Relaxed structures: Mg3ZnS4

In Mg3ZnS4, a fraction x of the Zn atoms was replaced by Cd. Every composition used one cell of 16 atoms with 2 of these sites, and the atoms and the lattice relaxed.

Mg3ZnS4 (P-1), relaxed in r2SCAN (VASP):
{"group": "P-1", "cell": {"a": 3.65, "b": 6.318, "c": 6.327, "alpha": 99.49, "beta": 90.01, "gamma": 106.79}, "sites": [["Mg", "1a", 0, 0, 0], ["Mg", "2i", 0.2496, 0.4992, 0.7491], ["S", "2i", 0.1224, 0.2447, 0.378], ["S", "2i", 0.3755, 0.7509, 0.1273], ["Zn", "1f", 0.5, 0, 0.5]]}

Mg3ZnS4 (started in P-1), relaxed in PBEsol (VASP) (doubtful: it relaxed to a cell whose proportions differ from the given one's by over 8%):
{"group": "C2/m", "cell": {"a": 12.048, "b": 3.635, "c": 6.3, "beta": 99.91}, "sites": [["Mg", "2a", 0, 0, 0], ["Mg", "4i", 0.2497, 0.5, 0.2507], ["S", "4i", 0.1214, 0, 0.3791], ["S", "4i", 0.1243, 0.5, 0.8714], ["Zn", "2d", 0, 0.5, 0.5]]}

Mg6ZnCdS8 (P-1), relaxed in PBEsol (VASP) (doubtful: it relaxed to a cell whose proportions differ from the given one's by over 8%):
{"group": "P-1", "cell": {"a": 6.354, "b": 7.346, "c": 7.349, "alpha": 119.95, "beta": 90.12, "gamma": 106.69}, "sites": [["Cd", "1c", 0, 0.5, 0], ["Mg", "1a", 0, 0, 0], ["Mg", "1g", 0, 0.5, 0.5], ["Mg", "2i", 0.4916, 0.9976, 0.2494], ["Mg", "2i", 0.4999, 0.5008, 0.2507], ["S", "2i", 0.2461, 0.2484, 0.3763], ["S", "2i", 0.2493, 0.7583, 0.3847], ["S", "2i", 0.2534, 0.2425, 0.8672], ["S", "2i", 0.2553, 0.7544, 0.8712], ["Zn", "1b", 0, 0, 0.5]]}

Mg3CdS4 (C2/m), relaxed in r2SCAN (VASP):
{"group": "C2/m", "cell": {"a": 12.359, "b": 3.723, "c": 6.456, "beta": 100.05}, "sites": [["Cd", "2d", 0, 0.5, 0.5], ["Mg", "2a", 0, 0, 0], ["Mg", "4i", 0.2467, 0, 0.7495], ["S", "4i", 0.1262, 0.5, 0.8831], ["S", "4i", 0.1308, 0, 0.3688]]}

Mg3CdS4 (C2/m), relaxed in PBEsol (VASP) (doubtful: it relaxed to a cell whose proportions differ from the given one's by over 8%):
{"group": "C2/m", "cell": {"a": 12.294, "b": 3.707, "c": 6.423, "beta": 100.03}, "sites": [["Cd", "2d", 0, 0.5, 0.5], ["Mg", "2a", 0, 0, 0], ["Mg", "4i", 0.2463, 0, 0.7491], ["S", "4i", 0.1261, 0.5, 0.8827], ["S", "4i", 0.1301, 0, 0.3692]]}
